Relaxed structures: RuNiAl12

One point defect at a time was put into RuNiAl12: Ni interstitial; Ru interstitial. The perfect cell has 28 atoms. Its lattice was held, and the atoms relaxed.

RuNiAl12 (Amm2), relaxed in r2SCAN:
{"group": "Amm2", "cell": {"a": 8.766, "b": 7.468, "c": 6.502}, "sites": [["Al", "4c", 0.1539, 0, 0.857], ["Al", "4c", 0.3503, 0, 0.1468], ["Al", "4d", 0, 0.179, 0.1972], ["Al", "4e", 0.5, 0.1815, 0.7941], ["Al", "8f", 0.2538, 0.1812, 0.5017], ["Ni", "2b", 0.5, 0, 0.4677], ["Ru", "2a", 0, 0, 0.5352]]}

RuNiAl12 (Amm2), relaxed in PBEsol:
{"group": "Amm2", "cell": {"a": 8.71, "b": 7.461, "c": 6.59}, "sites": [["Al", "4c", 0.1555, 0, 0.8548], ["Al", "4c", 0.349, 0, 0.1489], ["Al", "4d", 0, 0.1787, 0.1988], ["Al", "4e", 0.5, 0.1806, 0.7933], ["Al", "8f", 0.2542, 0.1813, 0.5011], ["Ni", "2b", 0.5, 0, 0.4681], ["Ru", "2a", 0, 0, 0.5358]]}

A neutral Ni interstitial in RuNiAl12 (Amm2), 28-atom cell, relaxed in r2SCAN:
29
Lattice="0 0 6.5018 0 -7.4679 0 8.7659 0 0" pbc="T T T"
Ni 4.456 -3.734 0.129
Al 2.257 -5.103 0.191
Al 2.257 -2.365 0.191
Al 0.811 0 0.659
Al 6.941 0 1.25
Al 4.558 -6.049 1.396
Al 4.558 -1.419 1.396
Al 8.618 -5.079 1.956
Al 8.618 -2.389 1.956
Al 5.962 -3.734 2.116
Al 3.329 -3.734 2.294
Al 2.227 -6.123 2.883
Al 2.227 -1.345 2.883
Ru 8.75 0 2.973
Ni 4.283 0 3.431
Al 6.538 -6.119 3.57
Al 6.538 -1.349 3.57
Al 7.611 -3.734 4.11
Al 1.623 -3.734 4.204
Al 4.207 -5.108 4.558
Al 4.207 -2.36 4.558
Al 0.358 -5.919 4.973
Al 0.358 -1.549 4.973
Al 2.71 0 5.341
Ni 7.513 0 5.492
Al 5.241 0 5.671
Al 6.644 -5.157 6.254
Ru 0.084 -3.734 6.27
Al 6.644 -2.311 6.254

A neutral Ni interstitial in RuNiAl12 (Amm2), 28-atom cell, relaxed in PBEsol:
29
Lattice="0 0 6.5899 0 -7.4607 0 8.7097 0 0" pbc="T T T"
Ni 4.424 -3.73 0.125
Al 2.247 -5.1 0.2
Al 2.247 -2.361 0.2
Al 0.828 0 0.685
Al 6.903 0 1.267
Al 4.53 -6.055 1.42
Al 4.53 -1.405 1.42
Al 8.551 -5.072 1.963
Al 8.551 -2.389 1.963
Al 5.923 -3.73 2.129
Al 3.291 -3.73 2.318
Al 2.211 -6.119 2.92
Al 2.211 -1.342 2.92
Ru 8.686 0 3.017
Ni 4.261 0 3.484
Al 6.493 -6.119 3.627
Al 6.493 -1.342 3.627
Al 7.542 -3.73 4.164
Al 1.628 -3.73 4.279
Al 4.183 -5.094 4.62
Al 4.183 -2.367 4.62
Al 0.369 -5.921 5.044
Al 0.369 -1.539 5.044
Al 2.685 0 5.397
Ni 7.467 0 5.576
Al 5.199 0 5.755
Al 6.603 -5.15 6.336
Ru 0.084 -3.73 6.338
Al 6.603 -2.311 6.336

A neutral Ru interstitial in RuNiAl12 (Amm2), 28-atom cell, relaxed in r2SCAN:
29
Lattice="0 0 6.5018 0 -7.4679 0 8.7659 0 0" pbc="T T T"
Al 2.29 -5.111 0.149
Ni 4.481 -3.734 0.114
Al 2.29 -2.356 0.149
Al 0.787 0 0.637
Al 4.54 -6.013 1.429
Al 4.54 -1.455 1.429
Al 6.927 0 1.375
Al 8.623 -5.074 1.969
Al 8.623 -2.394 1.969
Al 5.943 -3.734 2.182
Al 3.301 -3.734 2.257
Al 2.235 -6.117 2.824
Al 2.235 -1.351 2.824
Ru 0.075 0 2.987
Ni 4.289 0 3.396
Al 6.55 -6.099 3.605
Al 6.55 -1.369 3.605
Al 7.646 -3.734 4.121
Al 1.651 -3.734 4.179
Al 4.204 -5.098 4.512
Al 4.204 -2.37 4.512
Al 0.367 -5.88 4.955
Al 0.367 -1.588 4.955
Al 2.619 0 5.22
Ru 7.447 0 5.554
Al 5.101 0 5.711
Al 6.664 -5.129 6.306
Ru 0.148 -3.734 6.269
Al 6.664 -2.339 6.306

A neutral Ru interstitial in RuNiAl12 (Amm2), 28-atom cell, relaxed in PBEsol:
29
Lattice="0 0 6.5899 0 -7.4607 0 8.7097 0 0" pbc="T T T"
Ni 4.437 -3.73 0.112
Al 2.274 -5.106 0.164
Al 2.274 -2.355 0.164
Al 0.788 0 0.658
Al 4.508 -6.028 1.447
Al 4.508 -1.433 1.447
Al 6.88 0 1.385
Al 8.554 -5.067 1.974
Al 8.554 -2.394 1.974
Al 5.916 -3.73 2.173
Al 3.275 -3.73 2.291
Al 2.216 -6.117 2.87
Al 2.216 -1.344 2.87
Ru 0.045 0 3.021
Ni 4.261 0 3.456
Al 6.505 -6.108 3.663
Al 6.505 -1.353 3.663
Al 7.569 -3.73 4.168
Al 1.656 -3.73 4.252
Al 4.186 -5.089 4.587
Al 4.186 -2.372 4.587
Al 0.387 -5.881 5.016
Al 0.387 -1.579 5.016
Al 2.615 0 5.307
Ru 7.422 0 5.641
Al 5.078 0 5.796
Ru 0.14 -3.73 6.332
Al 6.621 -5.126 6.38
Al 6.621 -2.335 6.38
